Tetragonal Co4PtPd4 from first principles

Co4PtPd4 was modelled from Co4PtNi4 (I4/mmm) by replacing Ni by Pd.

How was it computed?
The geometry is from PBEsol (VASP, 500 eV cutoff) under symmetry constraints. Single-point runs followed with r2SCAN (VASP). Values from the machine-learned potential MACE-MPA-0 follow a separate relaxation.

Computing times, on virtual CPUs of a shared Intel Xeon server
Method | k-points | One run
PBEsol (VASP) | 10×10×10 | not given
r2SCAN (VASP) | 10×10×10 | not given
MACE-MPA-0 | n/a | under 1 s on 1 CPU
PBEsol+DMFT (w2dynamics) | 10×10×10 | 14 min on 8 CPUs
One run is the wall time to compute the 9-atom cell from scratch, at fixed geometry with those k-points, plus any analysis of its bands, orbitals and charges, which differs between methods. DMFT's k-points and times are for primitive cells, which can have fewer atoms, and one run covers its bands and all the iterations of its loop.

The density of states is a broadened average over interpolated bands, and can be 20% or more from the value at the Fermi level itself. Bulk Co4PtPd4 was computed with parallel spins. At its relaxed geometry under PBEsol, one antiparallel start ends about 285 meV per magnetic atom higher, and no other order was tried.

What does the calculation predict?
Property | Method and value
Spin moment per atom (μB) | PBEsol gives 0.97, r2SCAN gives 1.03
Volume per atom (Å³) | PBEsol gives 12.94, MACE-MPA-0 gives 13.64
Bulk modulus (GPa) | MACE-MPA-0 gives 188
Density of states at E_F (states/eV per atom) | PBEsol gives 0.85, r2SCAN gives 0.70

It has no band gap in PBEsol, and the states at the Fermi level are mainly Co d and Pd d. Dynamical mean-field theory (PBEsol+DMFT in w2dynamics; U = 7.3 eV and J = 0.88 eV on Co d; U = 5.1 eV and J = 0.7 eV on Pd d) describes the paramagnet at 600 K. Such results depend on U and J. The paramagnet is a metal whose quasiparticles are damped, so its mass enhancement is rough. It has a mass enhancement of 3.6 and unscreened d moments of up to 1.5 μB.

What is known of its stability?
At 0 K, MACE-MPA-0 finds no imaginary vibration in a supercell of 72 atoms.

Where are the atoms?
The crystal is tetragonal, I4/mmm (No. 139), with a = 7.871 Å, c = 3.759 Å. Its sites are Co 8i (0, 0.350, 0); Pd 8h (0.330, 0.330, 0); Pt 2a (0, 0, 0).